Computed properties of LaRhP (P-6m2)

The starting structure is a calculated one from the Alexandria database (agm002233457).

We optimised the atoms and lattice with plane-wave r2SCAN in our DFT code, keeping the symmetry. For comparison we relaxed it with PBEsol (our DFT code).

Computing times, on virtual CPUs of a shared AMD EPYC server
Method | k-points | One run
r2SCAN (our DFT code) | 11×11×10 | 30 s on 1 CPU
PBEsol (our DFT code) | 11×11×10 | 25 s on 1 CPU
TPSS (VASP) | 11×11×10 | not given
r2SCAN-L (VASP) | 11×11×10 | not given
HSE06 (our DFT code) | 9×9×8 | 44 s on 4 CPUs
HSE03+SOC (our DFT code) | 9×9×8 | 3.9 min on 8 CPUs
RPA@r2SCAN (VASP) | n/a | not given
One run is the wall time to compute the 3-atom cell from scratch, at fixed geometry with those k-points, plus any analysis of its bands, orbitals and charges, which differs between methods. The RPA's time for a cell covers about twenty starts of its program, on the primitive cell and several k-meshes, which count as one run.

The formation energy's elemental references include orthorhombic P. The plasma energy is the unscreened one, from the bands' slopes on the Fermi surface, which was sampled on a fine grid of its own, and not on the k-mesh. It is not the plasmon's energy, which is shifted by transitions between bands. Among metals that have been measured, Drude fits to optical data mostly come within 10% of such values for simple and noble metals. They are up to about 40% lower for transition metals and their compounds, and lower still for strongly correlated ones. The mean over directions is a root mean square, and can be far from the value in any one direction: here the values in the basal plane and along c differ by a factor of up to 2.8. The resistivity is only the part that phonons cause in a perfect, ordered crystal, by the Boltzmann equation with harmonic phonons and no thermal expansion. In tests, half of 74 compounds measured 1.1 to 2 times r2SCAN's value, or 1.2 to 2.1 times PBEsol's, in part from their defects. A quarter measured more, carbides often several times as much, and a few about a third less than was computed. With a mean free path under about 3 nm a real metal's resistivity begins to saturate. That is left out, and may be why PBEsol puts titanium's and vanadium's about 25% high. Vanadium's is 60% high in r2SCAN, which makes its coupling too strong. The mean over directions is the inverse of the mean conductivity, and is near a polycrystal's value.

Property | r2SCAN | PBEsol
Formation energy (eV/atom) | −1.363 | −1.246
Volume per atom (Å³) | 20.72 | 20.05
Resistivity from phonons at 300 K (mean over directions), in μΩ cm | 71.8 | 71.9
Drude plasma energy (mean over directions), in eV | 4.42 | 4.37

It has no band gap in r2SCAN. It has none in HSE06 or HSE03+SOC either.

At 0 K, r2SCAN finds no imaginary vibration in a supercell of 144 atoms. The RPA's numerical error is about 5 meV per atom in a crystal with a clear gap and 15 in one without, or at times three times that, so it doesn't resolve smaller differences. In RPA@r2SCAN (VASP), at the r2SCAN geometry, this crystal's formation energy from the elements is −1.194 eV/atom.

Hexagonal, P-6m2 (No. 187), with a = 4.127 Å, c = 4.215 Å
P 1f (2/3, 1/3, 1/2)
Rh 1d (1/3, 2/3, 1/2)
La 1a (0, 0, 0)